Relaxed structures: BeHgZnTe3

In BeHgZnTe3, every Zn atom was replaced by Mg, Mn or Cd. Each began in the structure of BeHgZnTe3, and the atoms and the lattice relaxed within its symmetry.

BeHgZnTe3 (Imm2), relaxed in GAM (VASP):
{"group": "Imm2", "cell": {"a": 4.399, "b": 4.403, "c": 19.224}, "sites": [["Be", "2b", 0, 0.5, 0.5043], ["Hg", "2b", 0, 0.5, 0.8379], ["Te", "2a", 0, 0, 0.2399], ["Te", "2a", 0, 0, 0.5737], ["Te", "2a", 0, 0, 0.9362], ["Zn", "2b", 0, 0.5, 0.1579]]}

BeHgZnTe3 (Imm2), relaxed in revPBE0 (our DFT code):
{"group": "Imm2", "cell": {"a": 4.306, "b": 4.313, "c": 18.788}, "sites": [["Be", "2a", 0, 0, 0.5038], ["Hg", "2a", 0, 0, 0.8379], ["Te", "2b", 0, 0.5, 0.2411], ["Te", "2b", 0, 0.5, 0.5741], ["Te", "2b", 0, 0.5, 0.9346], ["Zn", "2a", 0, 0, 0.1585]]}

BeHgMgTe3 (Imm2), relaxed in PBEsol (our DFT code):
{"group": "Imm2", "cell": {"a": 4.304, "b": 4.341, "c": 19.009}, "sites": [["Be", "2b", 0, 0.5, 0.5002], ["Hg", "2b", 0, 0.5, 0.8417], ["Mg", "2b", 0, 0.5, 0.1594], ["Te", "2a", 0, 0, 0.2481], ["Te", "2a", 0, 0, 0.567], ["Te", "2a", 0, 0, 0.9336]]}

BeHgMgTe3 (Imm2), relaxed in r2SCAN (our DFT code):
{"group": "Imm2", "cell": {"a": 4.341, "b": 4.376, "c": 19.146}, "sites": [["Be", "2b", 0, 0.5, 0.5005], ["Hg", "2b", 0, 0.5, 0.8413], ["Mg", "2b", 0, 0.5, 0.1595], ["Te", "2a", 0, 0, 0.2471], ["Te", "2a", 0, 0, 0.5682], ["Te", "2a", 0, 0, 0.9334]]}

BeHgMgTe3 (Imm2), relaxed in GAM (VASP):
{"group": "Imm2", "cell": {"a": 4.45, "b": 4.47, "c": 19.568}, "sites": [["Be", "2b", 0, 0.5, 0.5016], ["Hg", "2b", 0, 0.5, 0.8407], ["Mg", "2b", 0, 0.5, 0.1586], ["Te", "2a", 0, 0, 0.245], ["Te", "2a", 0, 0, 0.5689], ["Te", "2a", 0, 0, 0.9352]]}

BeHgMgTe3 (Imm2), relaxed in revPBE0 (our DFT code):
{"group": "Imm2", "cell": {"a": 4.358, "b": 4.385, "c": 19.246}, "sites": [["Be", "2a", 0, 0, 0.5005], ["Hg", "2a", 0, 0, 0.8412], ["Mg", "2a", 0, 0, 0.1593], ["Te", "2b", 0, 0.5, 0.2476], ["Te", "2b", 0, 0.5, 0.568], ["Te", "2b", 0, 0.5, 0.9334]]}

BeHgMnTe3 (Imm2), spin-polarized, not the ground state, relaxed in PBEsol (our DFT code):
{"group": "Imm2", "cell": {"a": 4.253, "b": 4.301, "c": 18.731}, "sites": [["Be", "2b", 0, 0.5, 0.5025], ["Hg", "2b", 0, 0.5, 0.8398], ["Mn", "2b", 0, 0.5, 0.1592], ["Te", "2a", 0, 0, 0.2428], ["Te", "2a", 0, 0, 0.5714], ["Te", "2a", 0, 0, 0.9343]]}

BeHgMnTe3 (Imm2), spin-polarized, not the ground state, relaxed in r2SCAN (our DFT code):
{"group": "Imm2", "cell": {"a": 4.31, "b": 4.348, "c": 19.023}, "sites": [["Be", "2b", 0, 0.5, 0.5017], ["Hg", "2b", 0, 0.5, 0.8402], ["Mn", "2b", 0, 0.5, 0.1593], ["Te", "2a", 0, 0, 0.2444], ["Te", "2a", 0, 0, 0.5705], ["Te", "2a", 0, 0, 0.9338]]}

BeHgMnTe3 (Imm2), spin-polarized, not the ground state, relaxed in GAM (VASP):
{"group": "Imm2", "cell": {"a": 4.426, "b": 4.452, "c": 19.527}, "sites": [["Be", "2a", 0, 0, 0.5023], ["Hg", "2a", 0, 0, 0.8402], ["Mn", "2a", 0, 0, 0.1586], ["Te", "2b", 0, 0.5, 0.2434], ["Te", "2b", 0, 0.5, 0.57], ["Te", "2b", 0, 0.5, 0.9354]]}

BeHgMnTe3 (Imm2), spin-polarized, not the ground state, relaxed in revPBE0 (our DFT code):
{"group": "Imm2", "cell": {"a": 4.343, "b": 4.371, "c": 19.187}, "sites": [["Be", "2b", 0, 0.5, 0.5011], ["Hg", "2b", 0, 0.5, 0.8408], ["Mn", "2b", 0, 0.5, 0.1592], ["Te", "2a", 0, 0, 0.2462], ["Te", "2a", 0, 0, 0.569], ["Te", "2a", 0, 0, 0.9337]]}

BeHgCdTe3 (Imm2), relaxed in PBEsol (our DFT code):
{"group": "Imm2", "cell": {"a": 4.331, "b": 4.345, "c": 19.022}, "sites": [["Be", "2b", 0, 0.5, 0.5], ["Cd", "2b", 0, 0.5, 0.1587], ["Hg", "2b", 0, 0.5, 0.8419], ["Te", "2a", 0, 0, 0.2495], ["Te", "2a", 0, 0, 0.5659], ["Te", "2a", 0, 0, 0.9341]]}

BeHgCdTe3 (Imm2), relaxed in GAM (VASP):
{"group": "Imm2", "cell": {"a": 4.491, "b": 4.5, "c": 19.813}, "sites": [["Be", "2b", 0, 0.5, 0.5002], ["Cd", "2b", 0, 0.5, 0.1582], ["Hg", "2b", 0, 0.5, 0.842], ["Te", "2a", 0, 0, 0.249], ["Te", "2a", 0, 0, 0.5653], ["Te", "2a", 0, 0, 0.9353]]}

BeHgCdTe3 (Imm2), relaxed in revPBE0 (our DFT code):
{"group": "Imm2", "cell": {"a": 4.387, "b": 4.399, "c": 19.363}, "sites": [["Be", "2a", 0, 0, 0.4998], ["Cd", "2a", 0, 0, 0.1588], ["Hg", "2a", 0, 0, 0.8419], ["Te", "2b", 0, 0.5, 0.2499], ["Te", "2b", 0, 0.5, 0.5659], ["Te", "2b", 0, 0.5, 0.9337]]}

BeHgCdTe3 (Imm2), held on the lattice of BeHgZnTe3, relaxed in HSE06 (our DFT code):
{"group": "Imm2", "cell": {"a": 4.282, "b": 4.289, "c": 18.668}, "sites": [["Be", "2b", 0, 0.5, 0.4998], ["Cd", "2b", 0, 0.5, 0.1583], ["Hg", "2b", 0, 0.5, 0.8423], ["Te", "2a", 0, 0, 0.2498], ["Te", "2a", 0, 0, 0.5651], ["Te", "2a", 0, 0, 0.9347]]}

BeHgCdTe3 (Imm2), held on the lattice of BeHgZnTe3, relaxed in PBEsol (our DFT code):
{"group": "Imm2", "cell": {"a": 4.25, "b": 4.256, "c": 18.465}, "sites": [["Be", "2b", 0, 0.5, 0.5], ["Cd", "2b", 0, 0.5, 0.1581], ["Hg", "2b", 0, 0.5, 0.8422], ["Te", "2a", 0, 0, 0.2494], ["Te", "2a", 0, 0, 0.5651], ["Te", "2a", 0, 0, 0.9352]]}

BeHgCdTe3 (Imm2), held on the lattice of BeHgZnTe3, relaxed in r2SCAN (our DFT code):
{"group": "Imm2", "cell": {"a": 4.283, "b": 4.291, "c": 18.67}, "sites": [["Be", "2b", 0, 0.5, 0.4999], ["Cd", "2b", 0, 0.5, 0.1583], ["Hg", "2b", 0, 0.5, 0.8422], ["Te", "2a", 0, 0, 0.2495], ["Te", "2a", 0, 0, 0.5655], ["Te", "2a", 0, 0, 0.9347]]}

BeHgCdTe3 (Imm2), held on the lattice of BeHgZnTe3, relaxed in GAM (VASP):
{"group": "Imm2", "cell": {"a": 4.399, "b": 4.403, "c": 19.224}, "sites": [["Be", "2a", 0, 0, 0.5001], ["Cd", "2a", 0, 0, 0.158], ["Hg", "2a", 0, 0, 0.8423], ["Te", "2b", 0, 0.5, 0.2492], ["Te", "2b", 0, 0.5, 0.5648], ["Te", "2b", 0, 0.5, 0.9357]]}

BeHgCdTe3 (Imm2), held on the lattice of BeHgZnTe3, relaxed in revPBE0 (our DFT code):
{"group": "Imm2", "cell": {"a": 4.306, "b": 4.313, "c": 18.79}, "sites": [["Be", "2a", 0, 0, 0.4998], ["Cd", "2a", 0, 0, 0.1584], ["Hg", "2a", 0, 0, 0.8422], ["Te", "2b", 0, 0.5, 0.2498], ["Te", "2b", 0, 0.5, 0.5653], ["Te", "2b", 0, 0.5, 0.9345]]}
